Relaxed structures: MnNbAs2

Films of MnNbAs2 with (11-20) faces were cut to different thicknesses. Each has the bulk's composition, and bare surfaces. The in-plane lattice was held at the bulk's, and all atoms relaxed.

The (11-20) surface of MnNbAs2 (P-3m1), 3.4 Å film, spin-polarized, relaxed in PBEsol (Quantum ESPRESSO):
8
Lattice="6.2616 0 0 0 5.9258 0 0 0 14.7057" pbc="T T F"
As 1.518 1.484 6.105
As 4.744 4.442 6.105
Mn 0 0 7.351
Nb 3.131 0 7.351
Mn 0 2.963 7.355
Nb 3.131 2.963 7.355
As 4.744 1.479 8.601
As 1.518 4.447 8.601

The (11-20) surface of MnNbAs2 (P-3m1), 5.1 Å film, spin-polarized, relaxed in PBEsol (Quantum ESPRESSO):
12
Lattice="6.2616 0 0 0 5.9258 0 0 0 16.4114" pbc="T T F"
As 1.486 1.006 6.334
As 4.776 4.92 6.334
Mn 0 2.963 6.401
Nb 3.131 2.963 6.901
Mn 0 0 8.206
Nb 3.131 0 8.206
As 4.977 1.915 8.206
As 1.284 4.011 8.206
Nb 3.131 2.963 9.51
Mn 0 2.963 10.01
As 1.486 1.006 10.077
As 4.776 4.92 10.077

The (11-20) surface of MnNbAs2 (P-3m1), 6.8 Å film, spin-polarized, relaxed in PBEsol (Quantum ESPRESSO):
16
Lattice="6.2616 0 0 0 5.9258 0 0 0 18.1171" pbc="T T F"
As 1.563 1.073 6.208
As 4.699 4.853 6.208
Mn 0 2.963 6.575
Nb 3.131 2.963 6.851
Mn 0 0 7.818
Nb 3.131 0 8.132
As 4.875 1.954 8.313
As 1.386 3.972 8.313
As 1.386 1.009 9.804
As 4.875 4.917 9.804
Nb 3.131 2.963 9.985
Mn 0 2.963 10.299
Nb 3.131 0 11.266
Mn 0 0 11.542
As 4.699 1.89 11.91
As 1.563 4.036 11.91
